Relaxed structures: Ga2Al5Sb7

The amount of Pb in Ga2Al5Sb7 was varied, by putting it in place of one Al atom (site 3 of 5) in cells of 42 and 14 atoms. In each cell the atoms and the lattice relaxed.

Pb substituting for Al (site 3 of 5) in Ga2Al5Sb7 (R3m), 6.67% Pb, spin-polarized, relaxed in r2SCAN:
42
Lattice="-6.5782 -3.7979 -0.0008 -6.577 3.796 -0.0004 -2.195 -1.2673 -25.0488" pbc="T T T"
Al -10.957 -1.264 -25.007
Al -6.588 -1.262 -25.006
Al -8.771 2.519 -25.006
Sb -10.96 -1.266 -22.331
Sb -6.583 -1.263 -22.331
Sb -8.769 2.524 -22.331
Al -6.579 -3.796 -21.452
Al -4.384 -0.002 -21.451
Al -8.773 -0.003 -21.438
Sb -6.581 -3.795 -18.774
Sb -8.777 -0.005 -18.763
Sb -4.384 -0.004 -18.773
Al -8.773 -2.536 -17.88
Al -4.39 -2.533 -17.88
Al -6.579 1.264 -17.905
Sb -8.772 -2.534 -15.203
Sb -4.388 -2.532 -15.202
Sb -6.578 1.264 -15.236
Ga -10.976 -1.275 -14.346
Ga -6.58 -1.254 -14.345
Ga -8.76 2.522 -14.345
Sb -10.98 -1.277 -11.686
Sb -6.58 -1.248 -11.685
Sb -8.755 2.519 -11.685
Ga -6.58 -3.77 -10.826
Ga -8.798 -0.017 -10.823
Ga -4.362 -0.016 -10.826
Sb -6.579 -3.548 -8.177
Sb -8.987 -0.126 -8.174
Sb -4.169 -0.126 -8.177
Pb -6.577 1.265 -7.215
Al -8.771 -2.535 -7.149
Al -4.388 -2.532 -7.149
Sb -8.77 -2.533 -4.46
Sb -4.386 -2.532 -4.459
Sb -6.577 1.265 -4.254
Al -10.939 -1.254 -3.52
Al -6.578 -1.294 -3.519
Al -2.217 -1.253 -3.518
Sb -10.949 -1.259 -0.843
Sb -6.577 -1.282 -0.842
Sb -2.206 -1.258 -0.842

Pb substituting for Al (site 3 of 5) in Ga2Al5Sb7 (R3m), 6.67% Pb, spin-polarized, relaxed in PBEsol:
42
Lattice="-6.5598 -3.7873 -0.0016 -6.5582 3.7845 -0.0008 -2.1913 -1.2652 -24.9527" pbc="T T T"
Al -10.929 -1.263 -24.91
Al -6.573 -1.261 -24.909
Al -8.75 2.509 -24.909
Sb -10.932 -1.264 -22.244
Sb -6.566 -1.261 -22.243
Sb -8.746 2.515 -22.243
Al -6.563 -3.787 -21.367
Al -8.751 -0.005 -21.352
Al -4.374 -0.004 -21.366
Sb -6.565 -3.786 -18.699
Sb -8.755 -0.007 -18.687
Sb -4.374 -0.006 -18.698
Al -8.751 -2.531 -17.807
Al -4.38 -2.527 -17.806
Al -6.562 1.258 -17.833
Sb -6.56 1.26 -15.171
Sb -8.748 -2.528 -15.138
Sb -4.377 -2.526 -15.137
Ga -10.945 -1.272 -14.291
Ga -6.563 -1.252 -14.289
Ga -8.737 2.513 -14.289
Sb -10.948 -1.274 -11.638
Sb -6.562 -1.248 -11.637
Sb -8.733 2.512 -11.637
Ga -6.562 -3.765 -10.805
Ga -8.769 -0.015 -10.802
Ga -4.355 -0.014 -10.804
Sb -6.561 -3.552 -8.157
Sb -8.948 -0.119 -8.154
Sb -4.169 -0.119 -8.157
Pb -6.558 1.261 -7.188
Al -8.747 -2.528 -7.12
Al -4.375 -2.525 -7.119
Sb -8.746 -2.526 -4.441
Sb -4.373 -2.525 -4.44
Sb -6.558 1.261 -4.249
Al -6.56 -1.293 -3.505
Al -10.907 -1.25 -3.507
Al -2.212 -1.248 -3.504
Sb -10.919 -1.257 -0.84
Sb -6.559 -1.278 -0.839
Sb -2.199 -1.255 -0.838

Pb substituting for Al (site 3 of 5) in Ga2Al5Sb7 (R3m), 20% Pb, spin-polarized, relaxed in r2SCAN:
14
Lattice="-4.3907 0 0 -2.1954 -3.8025 0 0 -2.535 25.9301" pbc="T T T"
Al -2.195 -3.802 0.241
Sb -2.195 -3.802 2.922
Al -4.391 -2.535 3.8
Sb -4.391 -2.535 6.481
Al -2.195 -1.267 7.358
Sb -2.195 -1.267 10.037
Ga -2.195 -3.802 10.906
Sb -2.195 -3.802 13.572
Ga -4.391 -2.535 14.424
Sb -4.391 -2.535 17.082
Pb -4.391 -5.07 18.545
Sb -4.391 -5.07 21.758
Al -2.195 -3.802 22.609
Sb -2.195 -3.802 25.294

Pb substituting for Al (site 3 of 5) in Ga2Al5Sb7 (R3m), 20% Pb, spin-polarized, relaxed in PBEsol:
14
Lattice="-4.3749 0 0 -2.1874 -3.7887 0 0 -2.5258 25.7778" pbc="T T T"
Al -2.187 -3.789 0.224
Sb -2.187 -3.789 2.896
Al -4.375 -2.526 3.772
Sb -4.375 -2.526 6.443
Al -2.187 -1.263 7.317
Sb -2.187 -1.263 9.989
Ga -2.187 -3.789 10.85
Sb -2.187 -3.789 13.51
Ga -4.375 -2.526 14.356
Sb -4.375 -2.526 17.006
Pb -4.375 -5.052 18.456
Sb -4.375 -5.052 21.6
Al -2.187 -3.789 22.455
Sb -2.187 -3.789 25.126
